Relaxed structures: Pb3Sn2SeTe4

In Pb3Sn2SeTe4, one Te atom in 12 (site 2 of 4) was replaced by P or As. All runs used one cell of 30 atoms, in which the atoms and the lattice relaxed.

Pb3Sn2SeTe4 (Cm), relaxed in r2SCAN (VASP):
{"group": "Cm", "cell": {"a": 7.833, "b": 4.526, "c": 18.668, "beta": 98.04}, "sites": [["Pb", "2a", 0.1028, 0, 0.309], ["Pb", "2a", 0.2002, 0.5, 0.0996], ["Pb", "2a", 0.4976, 0, 0.4931], ["Se", "2a", 0.3011, 0.5, 0.4034], ["Sn", "2a", 0.2988, 0, 0.8958], ["Sn", "2a", 0.3991, 0.5, 0.6975], ["Te", "2a", 0.0996, 0.5, 0.7986], ["Te", "2a", 0.2004, 0, 0.6008], ["Te", "2a", 0.4017, 0, 0.206], ["Te", "2a", 0.4987, 0.5, 0.9963]]}

Pb3Sn2SeTe4 (Cm), relaxed in PBEsol (VASP):
{"group": "Cm", "cell": {"a": 7.729, "b": 4.465, "c": 18.415, "beta": 98.06}, "sites": [["Pb", "2a", 0.0022, 0.5, 0.5063], ["Pb", "2a", 0.2994, 0, 0.8994], ["Pb", "2a", 0.3968, 0.5, 0.6899], ["Se", "2a", 0.1992, 0, 0.5976], ["Sn", "2a", 0.1007, 0, 0.3019], ["Sn", "2a", 0.201, 0.5, 0.1035], ["Te", "2a", 0.0016, 0, 0.0044], ["Te", "2a", 0.0985, 0.5, 0.7946], ["Te", "2a", 0.2998, 0.5, 0.4001], ["Te", "2a", 0.4007, 0, 0.2022]]}

P substituting for Te (site 2 of 4) in Pb3Sn2SeTe4 (Cm), 1 in 12, relaxed in r2SCAN (VASP):
30
Lattice="-6.7097 3.9092 -0.007 6.679 3.8561 0.014 -2.2549 -1.3019 -18.4336" pbc="T T T"
Te -2.257 -1.252 -18.388
Te 0.003 2.545 -18.381
Te -4.538 2.568 -18.381
Sn -0.031 -0.016 -16.581
Sn -2.271 3.878 -16.627
Sn 2.187 3.855 -16.574
Te -2.259 1.298 -14.714
Te -4.499 5.178 -14.714
Te -0.041 5.165 -14.707
Sn -4.497 2.592 -12.884
Sn -0.026 2.577 -12.881
Sn 4.435 2.563 -12.874
Te -0.02 0.009 -11.038
Te -2.26 3.884 -11.048
Te 2.214 3.852 -11.031
Pb -0.039 5.166 -9.061
Pb -2.246 1.3 -9.025
Pb -4.491 5.188 -9.025
Se -4.479 2.603 -7.362
Se -0.013 2.581 -7.366
Se 4.445 2.572 -7.359
Pb -6.716 3.666 -5.554
Pb -2.078 3.989 -5.555
Pb 2.002 3.99 -5.54
Te -2.243 1.297 -3.77
Te 2.218 1.283 -3.763
P -0.031 5.171 -3.767
Pb -4.67 2.493 -2.036
Pb -0.025 2.809 -2.023
Pb -2.074 6.357 -2.023

P substituting for Te (site 2 of 4) in Pb3Sn2SeTe4 (Cm), 1 in 12, relaxed in PBEsol (VASP):
30
Lattice="-6.6122 3.8519 -0.0088 6.5825 3.8004 0.0176 -2.2302 -1.2876 -18.2366" pbc="T T T"
Te -2.231 -1.225 -18.207
Te -4.498 2.516 -18.198
Te 0.008 2.498 -18.199
Sn -2.244 3.817 -16.462
Sn -0.037 -0.02 -16.398
Sn 2.148 3.795 -16.389
Te -2.233 1.279 -14.562
Te -4.436 5.096 -14.562
Te -0.054 5.082 -14.552
Sn -4.44 2.549 -12.74
Sn -0.03 2.534 -12.739
Sn 4.364 2.525 -12.73
Te -0.025 -0.008 -10.908
Te -2.224 3.829 -10.925
Te 2.164 3.8 -10.899
Pb -2.221 1.284 -8.937
Pb -4.426 5.104 -8.937
Pb -0.043 5.088 -8.938
Se -0.014 2.505 -7.271
Se -4.396 2.575 -7.277
Se 4.347 2.553 -7.262
Pb -6.619 3.63 -5.505
Pb -2.056 3.926 -5.499
Pb 1.989 3.923 -5.487
Te -2.208 1.274 -3.731
Te 2.184 1.268 -3.722
P -0.033 5.094 -3.73
Pb -4.597 2.459 -2.012
Pb -0.024 2.773 -1.996
Pb -2.038 6.262 -1.996

As substituting for Te (site 2 of 4) in Pb3Sn2SeTe4 (Cm), 1 in 12, relaxed in r2SCAN (VASP):
30
Lattice="-6.7168 3.9127 -0.0071 6.6868 3.8606 0.0142 -2.258 -1.3037 -18.4774" pbc="T T T"
Te -2.261 -1.267 -18.41
Te -4.537 2.574 -18.404
Te -0.009 2.553 -18.403
Sn -2.272 3.882 -16.657
Sn -0.029 -0.015 -16.611
Sn 2.191 3.86 -16.604
Te -2.263 1.295 -14.737
Te -4.508 5.183 -14.737
Te -0.042 5.17 -14.732
Sn -4.5 2.596 -12.915
Sn -0.026 2.58 -12.914
Sn 4.44 2.566 -12.907
Te -0.024 0.004 -11.064
Te -2.26 3.889 -11.071
Te 2.21 3.855 -11.056
Pb -2.248 1.302 -9.071
Pb -4.494 5.193 -9.071
Pb -0.037 5.172 -9.088
Se -4.486 2.604 -7.392
Se -0.015 2.579 -7.393
Se 4.444 2.575 -7.385
Pb -6.721 3.72 -5.608
Pb -2.118 3.971 -5.606
Pb 2.05 3.971 -5.594
Te -2.245 1.297 -3.776
Te 2.22 1.285 -3.769
As -0.031 5.176 -3.774
Pb -4.636 2.517 -2.014
Pb -0.023 2.775 -2.003
Pb -2.106 6.384 -2.003

As substituting for Te (site 2 of 4) in Pb3Sn2SeTe4 (Cm), 1 in 12, relaxed in PBEsol (VASP):
30
Lattice="-6.6239 3.8594 -0.0092 6.5935 3.8067 0.0183 -2.2354 -1.2906 -18.2681" pbc="T T T"
Te -2.236 -1.241 -18.222
Te -4.499 2.525 -18.212
Te -0.005 2.508 -18.213
Sn -2.248 3.824 -16.477
Sn -0.036 -0.021 -16.411
Sn 2.151 3.804 -16.402
Te -2.238 1.278 -14.58
Te -4.449 5.106 -14.58
Te -0.055 5.091 -14.574
Sn -0.029 2.537 -12.76
Sn 4.37 2.53 -12.751
Sn -4.447 2.555 -12.759
Te -0.027 -0.009 -10.937
Te -2.23 3.835 -10.947
Te 2.166 3.805 -10.928
Pb -2.226 1.288 -8.968
Pb -4.434 5.112 -8.968
Pb -0.044 5.097 -8.957
Se -0.018 2.516 -7.304
Se -4.41 2.577 -7.313
Se 4.358 2.551 -7.294
Pb -6.631 3.683 -5.546
Pb -2.098 3.911 -5.539
Pb 2.032 3.907 -5.528
Te -2.212 1.274 -3.742
Te 2.185 1.272 -3.733
As -0.033 5.103 -3.734
Pb -4.563 2.488 -1.98
Pb -0.023 2.731 -1.963
Pb -2.083 6.299 -1.963
